Crystal record: MgSc5Ni6 (Immm)

MgSc5Ni6 was modelled from MgSc5Cu6 (Immm) by replacing Cu by Ni.

Our DFT code relaxed the cell in r2SCAN, with our DFT code's soft PAW datasets, plane waves to 500 eV, Gaussian smearing of 0.1 eV. A copy was also relaxed with the hybrid HSE06 (our DFT code), PBEsol (our DFT code) and the machine-learned potential PET-OMat-S.

Computing times, on virtual CPUs of a shared AMD EPYC server
Method | k-points | One run
r2SCAN (our DFT code) | 7×7×7 | 98 s on 1 CPU
r2SCAN (VASP) | 7×7×7 | not given
PBEsol (our DFT code) | 7×7×7 | 58 s on 1 CPU
r2SCAN+rVV10 (our DFT code) | 7×7×7 | 79 s on 1 CPU
HSEsol (our DFT code) | 7×7×7 | 54 s on 12 CPUs
HSE06 (our DFT code) | 7×7×7 | 55 s on 12 CPUs
PET-OMat-S | n/a | under 1 s on 1 CPU
One run is the wall time to compute the 12-atom cell from scratch, at fixed geometry with those k-points, plus any analysis of its bands, orbitals and charges, which differs between methods.

The properties listed below are for a state with no moment on Ni. HSE06 tends to make a metal's bands too wide and its moments too large, so a GGA is often nearer to measurement. The density of states is a broadened average over interpolated bands, and can be 20% or more from the value at the Fermi level itself.

Orthorhombic, Immm (No. 71), with a = 4.430 Å, b = 6.252 Å, c = 13.265 Å
Mg 2d (0, 1/2, 0)
Sc 2a (0, 0, 0), 4i (0, 0, 0.3398), 4j (1/2, 0, 0.1688)
Ni 4h (1/2, 0.236, 0), 8l (0, 0.244, 0.1700)

Method | Formation energy (eV/atom) | Volume per atom (Å³) | Bulk modulus (GPa) | Density of states within 0.4 eV of E_F (states/eV per atom)
r2SCAN | −0.429 | 15.31 | n/a | 0.63
HSE06 | −0.456 | 15.43 | n/a | 0.50
PBEsol | −0.449 | 14.99 | n/a | 0.65
PET-OMat-S | −0.452 | 15.59 | 101 | n/a

It has no band gap in r2SCAN, and the states at the Fermi level are mainly Ni d and Sc d. It has none in HSEsol or HSE06 either.

At 0 K, PET-OMat-S finds no imaginary vibration in a supercell of 48 atoms.